Relaxed structures: MnVSi2

Films of MnVSi2 with (100) faces were cut to different thicknesses. Each has the bulk's composition, and bare surfaces. The in-plane lattice was held at the bulk's, and all atoms relaxed.

The (100) surface of MnVSi2 (P21), 4.6 Å film, spin-polarized, relaxed in PBEsol (GPAW):
8
Lattice="4.6005 0 0 0 4.5896 0 0 0 16.7456" pbc="T T F"
Si 4.187 3.717 6.797
Mn 1.868 3.304 7.108
Si 2.721 0.933 7.424
V 0.426 1.38 7.738
V 2.727 3.103 9.007
Si 0.42 3.551 9.322
Mn 4.168 1.18 9.638
Si 1.886 0.767 9.948
